Relaxed structures: Mg3S2Se

Films of Mg3S2Se with (010) faces were cut to different thicknesses. Each has the bulk's composition, and bare surfaces. Indices refer to the conventional cell of the ordered crystal (Cc). On the cubic axes of the simpler crystal in which S and Se aren't told apart, (010) is of the type {110}. The in-plane lattice was held at the bulk's, and all atoms relaxed.

Mg3S2Se (Cc), relaxed in SCAN+rVV10 (VASP):
{"group": "Cc", "cell": {"a": 7.011, "b": 12.151, "c": 7.003, "beta": 109.43}, "sites": [["Mg", "4a", 0.0173, 0.2437, 0.5027], ["Mg", "4a", 0.0178, 0.4099, 0.0108], ["Mg", "4a", 0.4998, 0.4175, 0.4997], ["S", "4a", 0.3864, 0.4169, 0.1294], ["S", "4a", 0.3871, 0.2528, 0.6312], ["Se", "4a", 0.3856, 0.0846, 0.1264]]}

The (010) surface of Mg3S2Se (Cc), 6.1 Å film, relaxed in HSE06 (our DFT code):
12
Lattice="7.0454 -0.0005 0 -2.3404 6.6506 0 0 0 17.0777" pbc="T T F"
Se 4.7 4.079 6.302
S 2.288 0.797 6.531
Mg 2.464 3.131 6.834
Mg -2.195 6.504 6.834
S 5.763 0.83 8.539
Mg 5.774 3.318 8.536
S 1.07 4.156 8.539
Mg 1.082 6.643 8.542
Mg 2.498 3.179 10.244
Mg -2.229 6.456 10.244
S 4.641 4.122 10.546
Se 2.348 0.754 10.776

The (010) surface of Mg3S2Se (Cc), 6.1 Å film, relaxed in PBEsol (our DFT code):
12
Lattice="7.029 0 0 -2.3344 6.6356 0 0 0 17.0777" pbc="T T F"
Se 4.7 4.063 6.291
S 2.291 0.789 6.515
Mg 2.462 3.125 6.845
Mg -2.189 6.486 6.845
Mg 3.401 0.002 8.542
S 5.74 0.836 8.539
Mg 5.748 3.32 8.535
S 1.058 4.154 8.539
Mg 2.493 3.169 10.232
Mg -2.22 6.442 10.232
S 4.639 4.107 10.563
Se 2.353 0.745 10.787

The (010) surface of Mg3S2Se (Cc), 6.1 Å film, relaxed in r2SCAN (our DFT code):
12
Lattice="7.0432 -0.0011 0 -2.3402 6.6478 0 0 0 17.0777" pbc="T T F"
Se 4.699 4.077 6.303
S 2.289 0.795 6.53
Mg 2.462 3.131 6.828
Mg -2.196 6.502 6.828
S 5.762 0.829 8.539
Mg 5.772 3.316 8.535
S 1.07 4.153 8.539
Mg 1.081 6.64 8.543
Mg 2.495 3.178 10.25
Mg -2.229 6.455 10.25
S 4.64 4.118 10.548
Se 2.347 0.754 10.775

The (010) surface of Mg3S2Se (Cc), 6.1 Å film, relaxed in SCAN+rVV10 (VASP):
12
Lattice="7.0045 -0.0031 0 -2.3292 6.6122 0 0 0 17.0777" pbc="T T F"
Se 4.673 4.06 6.311
S 2.292 0.786 6.527
Mg 2.445 3.117 6.832
Mg -2.184 6.48 6.829
S 5.722 0.812 8.538
Mg 5.731 3.287 8.535
S 1.055 4.12 8.54
Mg 1.064 6.594 8.543
Mg 2.483 3.172 10.249
Mg -2.221 6.425 10.246
S 4.63 4.091 10.55
Se 2.336 0.756 10.767

The (010) surface of Mg3S2Se (Cc), 12.2 Å film, relaxed in HSE06 (our DFT code):
24
Lattice="7.0454 -0.0005 0 -2.3404 6.6506 0 0 0 23.1745" pbc="T T F"
Se 4.73 4.052 6.341
S 2.34 0.764 6.431
Mg 2.532 3.058 6.942
Mg -2.105 6.464 6.899
Mg 1.172 6.577 8.369
S 5.809 0.799 8.536
Mg 5.836 3.272 8.505
S 1.115 4.122 8.584
Se 2.3 0.796 10.501
S 4.64 4.118 10.526
Mg 4.593 6.576 10.546
Mg 2.288 3.369 10.625
Mg 5.811 3.369 12.55
S 1.117 4.118 12.648
Mg 1.07 6.577 12.629
Se 5.823 0.796 12.674
S 2.287 0.799 14.638
S 4.637 4.122 14.591
Mg 2.313 3.273 14.67
Mg 4.695 6.577 14.806
Mg -0.991 3.058 16.232
Mg 1.418 6.464 16.275
S 5.863 0.763 16.744
Se 1.207 4.052 16.833

The (010) surface of Mg3S2Se (Cc), 12.2 Å film, relaxed in PBEsol (our DFT code):
24
Lattice="7.029 0 0 -2.3344 6.6356 0 0 0 23.1745" pbc="T T F"
Se 4.729 4.035 6.338
S 2.346 0.754 6.417
Mg -2.088 6.442 6.931
Mg 2.536 3.042 6.974
Mg 1.168 6.563 8.365
Mg 5.816 3.27 8.509
S 5.791 0.803 8.55
S 1.106 4.116 8.598
Se 2.291 0.799 10.49
S 4.623 4.114 10.524
Mg 2.277 3.366 10.633
Mg 4.576 6.568 10.557
Mg 5.792 3.366 12.542
Mg 1.061 6.568 12.618
Se 5.805 0.799 12.685
S 1.109 4.114 12.651
S 2.276 0.803 14.624
S 4.62 4.116 14.577
Mg 2.302 3.27 14.666
Mg 4.683 6.563 14.809
Mg -0.978 3.042 16.2
Mg 1.426 6.442 16.243
S 5.861 0.754 16.758
Se 1.214 4.035 16.837

The (010) surface of Mg3S2Se (Cc), 12.2 Å film, relaxed in r2SCAN (our DFT code):
24
Lattice="7.0432 -0.0011 0 -2.3402 6.6478 0 0 0 23.1745" pbc="T T F"
Se 4.728 4.05 6.343
S 2.34 0.763 6.432
Mg 2.528 3.06 6.934
Mg -2.109 6.462 6.892
Mg 1.169 6.576 8.374
S 5.808 0.797 8.537
Mg 5.834 3.27 8.505
S 1.115 4.12 8.584
Se 2.3 0.795 10.504
S 4.64 4.115 10.528
Mg 4.594 6.573 10.546
Mg 2.289 3.364 10.624
Mg 5.81 3.364 12.55
S 1.118 4.116 12.647
Mg 1.072 6.574 12.628
Se 5.822 0.794 12.67
S 2.286 0.798 14.638
S 4.636 4.12 14.59
Mg 2.312 3.271 14.669
Mg 4.691 6.575 14.801
Mg -0.993 3.06 16.24
Mg 1.413 6.462 16.283
S 5.861 0.762 16.742
Se 1.207 4.051 16.832

The (010) surface of Mg3S2Se (Cc), 12.2 Å film, relaxed in SCAN+rVV10 (VASP):
24
Lattice="7.0045 -0.0031 0 -2.3292 6.6122 0 0 0 23.1745" pbc="T T F"
S 2.325 0.75 6.431
Se 4.711 4.022 6.356
Mg 2.517 3.037 6.932
Mg -2.107 6.429 6.903
Mg 1.152 6.538 8.375
S 5.769 0.792 8.547
Mg 5.801 3.256 8.521
S 1.116 4.092 8.58
Se 2.284 0.792 10.501
S 4.623 4.095 10.54
Mg 2.279 3.351 10.616
Mg 4.558 6.544 10.551
Mg 5.782 3.349 12.558
S 1.121 4.097 12.634
Mg 1.056 6.546 12.624
Se 5.787 0.791 12.674
S 2.266 0.794 14.628
S 4.619 4.09 14.595
Mg 2.298 3.257 14.653
Mg 4.655 6.536 14.799
Mg -0.985 3.038 16.242
Mg 1.395 6.427 16.271
S 5.828 0.748 16.743
Se 1.209 4.023 16.819

The (010) surface of Mg3S2Se (Cc), 18.3 Å film, relaxed in HSE06 (our DFT code):
36
Lattice="7.0454 -0.0005 0 -2.3404 6.6506 0 0 0 29.2713" pbc="T T F"
Se 4.756 4.035 6.332
S 2.362 0.747 6.434
Mg 2.553 3.046 6.919
Mg -2.086 6.448 6.888
Mg 1.19 6.566 8.379
S 5.831 0.783 8.526
Mg 5.857 3.257 8.501
S 1.136 4.108 8.559
Se 2.327 0.776 10.523
S 4.665 4.101 10.526
Mg 4.619 6.558 10.529
Mg 2.314 3.351 10.588
Se 5.828 0.791 12.64
Mg 5.831 3.357 12.567
S 1.129 4.11 12.595
Mg 1.087 6.56 12.676
Mg 2.345 3.247 14.548
S 4.653 4.111 14.594
S 2.301 0.786 14.677
Mg 4.698 6.572 14.723
Mg 5.78 3.234 16.595
Se 1.135 4.117 16.631
Mg 3.478 0.032 16.704
S 5.822 0.784 16.676
Mg 7.007 0.025 18.683
S 2.313 0.776 18.745
Mg 2.267 3.233 18.743
Se 4.679 4.101 18.748
S 5.829 0.783 20.712
S 1.138 4.108 20.745
Mg 1.165 6.582 20.77
Mg 5.882 3.241 20.892
Mg 2.607 3.122 22.383
Mg -2.14 6.371 22.352
S 4.715 4.072 22.837
Se 2.403 0.71 22.939

The (010) surface of Mg3S2Se (Cc), 18.3 Å film, relaxed in PBEsol (our DFT code):
36
Lattice="7.029 0 0 -2.3344 6.6356 0 0 0 29.2713" pbc="T T F"
Se 4.758 4.016 6.335
S 2.371 0.735 6.429
Mg -2.068 6.424 6.923
Mg 2.559 3.03 6.955
Mg 1.186 6.552 8.386
S 5.814 0.785 8.543
Mg 5.84 3.253 8.513
S 1.129 4.101 8.577
Se 2.321 0.777 10.525
S 4.652 4.094 10.533
Mg 4.605 6.547 10.542
Mg 2.306 3.346 10.6
Se 5.81 0.794 12.648
Mg 5.813 3.355 12.57
S 1.122 4.104 12.6
Mg 1.079 6.55 12.679
Mg 2.337 3.243 14.547
S 4.638 4.106 14.593
S 2.291 0.788 14.678
Mg 4.684 6.561 14.725
Mg 5.761 3.232 16.593
Se 1.128 4.112 16.624
Mg 3.466 0.037 16.701
S 5.804 0.786 16.671
Mg 6.988 0.028 18.671
S 2.304 0.776 18.739
Mg 2.258 3.229 18.73
Se 4.668 4.094 18.747
S 5.811 0.783 20.694
S 1.132 4.103 20.728
Mg 1.158 6.571 20.758
Mg 5.868 3.234 20.885
Mg 2.614 3.106 22.348
Mg -2.122 6.347 22.317
S 4.719 4.053 22.843
Se 2.411 0.698 22.936

The (010) surface of Mg3S2Se (Cc), 18.3 Å film, relaxed in r2SCAN (our DFT code):
36
Lattice="7.0432 -0.0011 0 -2.3402 6.6478 0 0 0 29.2713" pbc="T T F"
Se 4.753 4.034 6.335
S 2.361 0.746 6.438
Mg 2.549 3.048 6.913
Mg -2.09 6.447 6.883
Mg 1.186 6.565 8.386
S 5.829 0.782 8.529
Mg 5.855 3.255 8.503
S 1.135 4.106 8.562
Se 2.326 0.775 10.527
S 4.665 4.098 10.528
Mg 4.619 6.555 10.532
Mg 2.314 3.346 10.59
Se 5.827 0.789 12.641
Mg 5.83 3.353 12.568
S 1.13 4.107 12.596
Mg 1.088 6.557 12.676
Mg 2.345 3.246 14.55
S 4.653 4.108 14.594
S 2.301 0.785 14.677
Mg 4.696 6.569 14.721
Mg 5.78 3.233 16.595
Se 1.135 4.114 16.631
Mg 3.479 0.029 16.703
S 5.822 0.783 16.675
Mg 7.006 0.022 18.682
S 2.313 0.775 18.743
Mg 2.267 3.232 18.739
Se 4.678 4.098 18.744
S 5.827 0.782 20.71
S 1.137 4.106 20.742
Mg 1.163 6.58 20.769
Mg 5.878 3.24 20.886
Mg 2.602 3.122 22.388
Mg -2.143 6.372 22.358
S 4.713 4.069 22.834
Se 2.402 0.71 22.936

The (010) surface of Mg3S2Se (Cc), 18.3 Å film, relaxed in SCAN+rVV10 (VASP):
36
Lattice="7.0045 -0.0031 0 -2.3292 6.6122 0 0 0 29.2713" pbc="T T F"
Se 4.739 4.002 6.357
S 2.354 0.737 6.466
Mg 2.542 3.029 6.946
Mg -2.08 6.408 6.903
Mg 1.177 6.524 8.408
S 5.798 0.777 8.54
Mg 5.822 3.241 8.526
S 1.134 4.08 8.592
Se 2.307 0.766 10.538
S 4.639 4.075 10.54
Mg 4.578 6.521 10.54
Mg 2.298 3.324 10.612
Se 5.789 0.788 12.642
Mg 5.793 3.34 12.576
S 1.125 4.084 12.609
Mg 1.071 6.522 12.679
Mg 2.329 3.236 14.558
S 4.63 4.089 14.597
S 2.293 0.785 14.674
Mg 4.667 6.54 14.713
Mg 5.738 3.215 16.592
Se 1.123 4.095 16.629
Mg 3.455 0.036 16.695
S 5.792 0.776 16.662
Mg 6.965 0.017 18.66
S 2.301 0.77 18.732
Mg 2.241 3.216 18.732
Se 4.644 4.071 18.733
S 5.801 0.772 20.679
S 1.131 4.085 20.731
Mg 1.156 6.548 20.746
Mg 5.843 3.217 20.863
Mg -2.125 6.336 22.326
Mg 2.586 3.101 22.369
S 4.691 4.042 22.805
Se 2.401 0.697 22.914
